Orthorhombic Au3Sn from first principles

This crystal was derived from Ag3Sn (Pmmn) by relaxing it anew from a structure of space group Imm2, then replacing Ag by Au.

Method
Structure relaxed by r2SCAN in the program VASP. Relaxed separately: PBEsol (VASP) and the machine-learned potential PET-MAD-S 1.6.

Computing times, on virtual CPUs of a shared Intel Xeon server
Method | k-points | One run
r2SCAN (VASP) | 12×12×12 | 2.8 min on 2 CPUs
PBEsol (VASP) | 12×12×12 | 2.3 min on 1 CPU
v2-sregTM (VASP) | 12×12×12 | 5 min on 1 CPU
LAK (VASP) | 12×12×12 | 8.8 min on 1 CPU
PET-MAD-S 1.6 | n/a | under 1 s on 1 CPU
One run is the wall time to compute the 4-atom cell from scratch, at fixed geometry with those k-points, plus any analysis of its bands, orbitals and charges, which differs between methods.

The cell's proportions changed by 24% as it relaxed. Optical values are for the mean permittivity over polarisations, from direct transitions, broadened by 0.1 eV or more, and lack excitons, local fields and phonons. They have a k-mesh of their own (22×22×22), which can leave them a few per cent off. Free electrons have Gaussian fillings of 0.2 eV here, and an assumed damping of 0.1 eV. In tests on known metals, the reflectance of orange or red light was typically 5 points off, but up to 30 in coloured ones such as copper and gold. In tests on known crystals, the index and extinction at 193 nm were typically 0.1 off, and at times 0.6. The density of states is a broadened average over interpolated bands, and can be 20% or more from the value at the Fermi level itself.

Structure
The crystal is orthorhombic (Imm2). Its primitive cell in extended XYZ format, in Å:
4
Lattice="-3.5712 0 0 0 0 -4.8007 1.7856 -4.5573 -2.4004" pbc="T T T"
Au 0 0 -0.081
Au 0 -2.43 -1.654
Au -1.786 -2.128 -4.054
Sn -1.786 0 -2.267

Properties
Property | r2SCAN | PBEsol | PET-MAD-S 1.6
Formation energy (eV/atom) | 0.013 | −0.047 | 0.022
Volume per atom (Å³) | 19.53 | 18.75 | 19.38
Reflectance at 589 nm (%) | 74.4 | 72.9 | n/a
Refractive index at 589 nm | 2.00 | 2.07 | n/a
Extinction coefficient at 193 nm | 1.74 | 1.82 | n/a
Bulk modulus (GPa) | n/a | n/a | 93
Density of states within 0.4 eV of E_F (states/eV per atom) | 0.33 | 0.34 | n/a

It has no band gap in r2SCAN. Local-orbital WC in the program SIESTA has no result, as it relaxes the crystal to another structure.

Stability
At 0 K, PET-MAD-S 1.6 finds no imaginary vibration in a supercell of 64 atoms.